Relaxed structures: Mn2CoNi

Biaxial strain was applied to Mn2CoNi in the (001) plane. Positive strain is tensile. Indices refer to the conventional cell of the ordered crystal (Pmmm). On the tetragonal axes of the simpler crystal in which Co and Ni aren't told apart, (001) is of the type {100}. The atoms and the rest of the lattice relaxed, so that the only stress is the imposed one.

Mn2CoNi (Pmmm), -2% biaxial strain in the (001) plane, spin-polarized, relaxed in PBEsol (GPAW):
{"group": "Pmmm", "cell": {"a": 2.408, "b": 3.453, "c": 4.978}, "sites": [["Co", "1f", 0.5, 0.5, 0], ["Mn", "2q", 0, 0, 0.2461], ["Ni", "1h", 0.5, 0.5, 0.5]]}

Mn2CoNi (Pmmm), +1% biaxial strain in the (001) plane, spin-polarized, relaxed in PBEsol (GPAW) (doubtful):
{"group": "Pmmm", "cell": {"a": 2.482, "b": 3.558, "c": 4.89}, "sites": [["Co", "1f", 0.5, 0.5, 0], ["Mn", "2q", 0, 0, 0.2467], ["Ni", "1h", 0.5, 0.5, 0.5]]}

Mn2CoNi (Pmmm), +2% biaxial strain in the (001) plane, spin-polarized, relaxed in PBEsol (GPAW) (doubtful):
{"group": "Pmmm", "cell": {"a": 2.506, "b": 3.594, "c": 4.867}, "sites": [["Co", "1f", 0.5, 0.5, 0], ["Mn", "2q", 0, 0, 0.2469], ["Ni", "1h", 0.5, 0.5, 0.5]]}

Mn2CoNi (Pmmm), +2% biaxial strain in the (001) plane, other dimensions held, spin-polarized, relaxed in PBEsol (GPAW) (doubtful):
{"group": "Pmmm", "cell": {"a": 2.506, "b": 3.594, "c": 4.915}, "sites": [["Co", "1f", 0.5, 0.5, 0], ["Mn", "2q", 0, 0, 0.2467], ["Ni", "1h", 0.5, 0.5, 0.5]]}
